Computed properties of LiCaIn2 (F-43m)

This crystal was built from LiMgIn2 (F-43m; itself made from LiIn by substitution) by replacing Mg by Ca.

PBEsol: plane-wave DFT (VASP), gave the structure
PET-MAD-S 1.6: machine-learned potential, relaxed for itself

Computing times, on virtual CPUs of a shared server
Method | k-points | One run
PBEsol (VASP) | 10×10×10 | 55 s on 1 CPU
PET-MAD-S 1.6 | n/a | under 1 s on 1 CPU
One run is the wall time to compute the 4-atom cell from scratch, at fixed geometry with those k-points, plus any analysis of its bands, orbitals and charges, which differs between methods.

A machine-learned potential finds that this structure, once disturbed, distorts and gains at least 60 meV per atom. The density of states is a broadened average over interpolated bands, and can be 20% or more from the value at the Fermi level itself. The Fermi velocity is from interpolated bands, which at times puts it 10 to 20% too low.

The crystal is cubic (F-43m). Its primitive cell in fractional coordinates:
a, b, c = 5.08, 5.08, 5.08 Å; α, β, γ = 60°, 60°, 60°
Li 0.5 0.5 0.5
Ca 0.25 0.25 0.25
In 0 0 0
In 0.75 0.75 0.75

At 0 K, PET-MAD-S 1.6 finds no imaginary vibration in a supercell of 32 atoms.

Property | PBEsol | PET-MAD-S 1.6
Formation energy (eV/atom) | −0.315 | −0.385
Volume per atom (Å³) | 23.18 | 23.82
Bulk modulus (GPa) | n/a | 37
Density of states at E_F (states/eV per atom) | 0.55 | n/a
Mean Fermi velocity (10⁵ m/s) | 5.9 | n/a

It has no band gap in PBEsol, and the states at the Fermi level are mainly In s, In p and Ca d. Local-orbital revPBE in the program SIESTA disagrees on the volume per atom, giving 25.82 Å³.